Relaxed structures: SnZnO2

In SnZnO2, every Zn atom was replaced by Cu or Cd. Each began in the structure of SnZnO2, and the atoms and the lattice relaxed within its symmetry.

SnZnO2 (Pm), unstable to distortion according to a learned potential, relaxed in PBE+D3(BJ) (VASP):
{"group": "Pm", "cell": {"a": 4.6, "b": 3.295, "c": 5.254, "beta": 113.8}, "sites": [["O", "1a", 0.2283, 0, 0.1641], ["O", "1b", 0.7295, 0.5, 0.7038], ["Sn", "1b", 0.9216, 0.5, 0.1333], ["Zn", "1a", 0.6206, 0, 0.4988]]}

SnCuO2 (Pm), unstable to distortion according to a learned potential, relaxed in PBE+D3(BJ) (VASP):
{"group": "Pm", "cell": {"a": 3.838, "b": 3.369, "c": 4.361, "beta": 94.22}, "sites": [["Cu", "1a", 0.4367, 0, 0.4995], ["O", "1a", 0.8852, 0, 0.2643], ["O", "1b", 0.3286, 0.5, 0.7682], ["Sn", "1b", 0.8495, 0.5, 0.968]]}

SnCdO2 (Amm2), unstable to distortion according to a learned potential, relaxed in PBE+D3(BJ) (VASP):
{"group": "Amm2", "cell": {"a": 3.438, "b": 4.194, "c": 9.269}, "sites": [["Cd", "2a", 0, 0, 0.7487], ["O", "2a", 0, 0, 0.1549], ["O", "2b", 0.5, 0, 0.5781], ["Sn", "2b", 0.5, 0, 0.0182]]}

SnCdO2 (Pm), held on the lattice of SnZnO2, relaxed in PBE+D3(BJ) (VASP):
{"group": "Pm", "cell": {"a": 4.575, "b": 3.296, "c": 5.267, "beta": 113.65}, "sites": [["Cd", "1a", 0.7012, 0, 0.4953], ["O", "1a", 0.2139, 0, 0.1227], ["O", "1b", 0.6432, 0.5, 0.7407], ["Sn", "1b", 0.9418, 0.5, 0.1413]]}
